Orthorhombic Y4AsSb3 from first principles

The starting structure is a calculated one from the Alexandria database (agm006011787).

How was it computed?
VASP relaxed the cell in r2SCAN, with PBE PAW potentials (As, Y_sv, Sb), a 450 eV cutoff, Gaussian smearing of 0.1 eV. A copy was also relaxed with PBEsol (VASP) and the machine-learned potential MACE-MPA-0.

Computing times, on virtual CPUs of a shared AMD EPYC server
Method | k-points | One run
r2SCAN (VASP) | 6×6×10 | not given
r2SCAN (GPAW) | 6×6×10 | 6 min on 8 CPUs
PBEsol (VASP) | 6×6×10 | not given
SCAN+rVV10 (VASP) | 6×6×10 | not given
HSE06 (VASP) | 6×6×8 | not given
MACE-MPA-0 | n/a | under 1 s on 1 CPU
One run is the wall time to compute the 8-atom cell from scratch, at fixed geometry with those k-points, plus any analysis of its bands, orbitals and charges, which differs between methods. HSE06 (VASP) takes its exact exchange from every second k-point along each axis.

The density of states is a broadened average over interpolated bands, and can be 20% or more from the value at the Fermi level itself. The k-mesh alone can make changes of about 3% in the density of states, so its trend here is hardly resolved.

What does the calculation predict?
Formation energy (eV/atom): r2SCAN gives −1.493, PBEsol gives −1.273, MACE-MPA-0 gives −1.245
Volume per atom (Å³): r2SCAN gives 28.61, PBEsol gives 27.38, MACE-MPA-0 gives 28.75
Bulk modulus (GPa): MACE-MPA-0 gives 61
Density of states at E_F (states/eV per atom): r2SCAN gives 0.11, PBEsol gives 0.15

It has no band gap in r2SCAN, and the states at the Fermi level are mainly Y d and Sb p. It has none in HSE06 either.

What is known of its stability?
At 0 K, MACE-MPA-0 finds no imaginary vibration in a supercell of 16 atoms.

Where are the atoms?
The crystal is orthorhombic, Cmmm (No. 65), with a = 8.668 Å, b = 12.238 Å, c = 4.315 Å. Its sites are As 2d (0, 0, 1/2); Y 4g (0.239, 0, 0), 4j (0, 0.2440, 1/2); Sb 2c (0, 1/2, 1/2), 4e (1/4, 1/4, 0).